Relaxed structures: In2Cu2BiSb

Hydrostatic pressure was applied to In2Cu2BiSb. The atoms and the lattice relaxed at each pressure.

In2Cu2BiSb (P-4m2), relaxed in LDA (SIESTA):
{"group": "P-4m2", "cell": {"a": 4.528, "c": 6.387}, "sites": [["Bi", "1d", 0, 0, 0.5], ["Cu", "2g", 0, 0.5, 0.2374], ["In", "1a", 0, 0, 0], ["In", "1c", 0.5, 0.5, 0.5], ["Sb", "1b", 0.5, 0.5, 0]]}

In2Cu2BiSb (P-4m2), at 1 GPa, relaxed in r2SCAN (VASP):
{"group": "P-4m2", "cell": {"a": 4.586, "c": 6.456}, "sites": [["Bi", "1d", 0, 0, 0.5], ["Cu", "2g", 0, 0.5, 0.2359], ["In", "1a", 0, 0, 0], ["In", "1c", 0.5, 0.5, 0.5], ["Sb", "1b", 0.5, 0.5, 0]]}

In2Cu2BiSb (P-4m2), at 1 GPa, relaxed in PBEsol (GPAW):
{"group": "P-4m2", "cell": {"a": 4.55, "c": 6.39}, "sites": [["Bi", "1d", 0, 0, 0.5], ["Cu", "2g", 0, 0.5, 0.237], ["In", "1a", 0, 0, 0], ["In", "1c", 0.5, 0.5, 0.5], ["Sb", "1b", 0.5, 0.5, 0]]}

In2Cu2BiSb (P-4m2), at 1 GPa, relaxed in LDA (SIESTA):
{"group": "P-4m2", "cell": {"a": 4.509, "c": 6.363}, "sites": [["Bi", "1d", 0, 0, 0.5], ["Cu", "2g", 0, 0.5, 0.2377], ["In", "1a", 0, 0, 0], ["In", "1c", 0.5, 0.5, 0.5], ["Sb", "1b", 0.5, 0.5, 0]]}

In2Cu2BiSb (P-4m2), at 2 GPa, relaxed in r2SCAN (VASP):
{"group": "P-4m2", "cell": {"a": 4.565, "c": 6.428}, "sites": [["Bi", "1d", 0, 0, 0.5], ["Cu", "2g", 0, 0.5, 0.2362], ["In", "1a", 0, 0, 0], ["In", "1c", 0.5, 0.5, 0.5], ["Sb", "1b", 0.5, 0.5, 0]]}

In2Cu2BiSb (P-4m2), at 2 GPa, relaxed in PBEsol (GPAW):
{"group": "P-4m2", "cell": {"a": 4.53, "c": 6.364}, "sites": [["Bi", "1d", 0, 0, 0.5], ["Cu", "2g", 0, 0.5, 0.2372], ["In", "1a", 0, 0, 0], ["In", "1c", 0.5, 0.5, 0.5], ["Sb", "1b", 0.5, 0.5, 0]]}

In2Cu2BiSb (P-4m2), at 2 GPa, relaxed in LDA (SIESTA):
{"group": "P-4m2", "cell": {"a": 4.492, "c": 6.338}, "sites": [["Bi", "1d", 0, 0, 0.5], ["Cu", "2g", 0, 0.5, 0.2379], ["In", "1a", 0, 0, 0], ["In", "1c", 0.5, 0.5, 0.5], ["Sb", "1b", 0.5, 0.5, 0]]}

In2Cu2BiSb (P-4m2), at 4 GPa, relaxed in r2SCAN (VASP):
{"group": "P-4m2", "cell": {"a": 4.53, "c": 6.373}, "sites": [["Bi", "1d", 0, 0, 0.5], ["Cu", "2g", 0, 0.5, 0.2369], ["In", "1a", 0, 0, 0], ["In", "1c", 0.5, 0.5, 0.5], ["Sb", "1b", 0.5, 0.5, 0]]}

In2Cu2BiSb (P-4m2), at 4 GPa, relaxed in PBEsol (GPAW):
{"group": "P-4m2", "cell": {"a": 4.495, "c": 6.314}, "sites": [["Bi", "1d", 0, 0, 0.5], ["Cu", "2g", 0, 0.5, 0.2377], ["In", "1a", 0, 0, 0], ["In", "1c", 0.5, 0.5, 0.5], ["Sb", "1b", 0.5, 0.5, 0]]}

In2Cu2BiSb (P-4m2), at 4 GPa, relaxed in LDA (SIESTA):
{"group": "P-4m2", "cell": {"a": 4.462, "c": 6.294}, "sites": [["Bi", "1d", 0, 0, 0.5], ["Cu", "2g", 0, 0.5, 0.2384], ["In", "1a", 0, 0, 0], ["In", "1c", 0.5, 0.5, 0.5], ["Sb", "1b", 0.5, 0.5, 0]]}
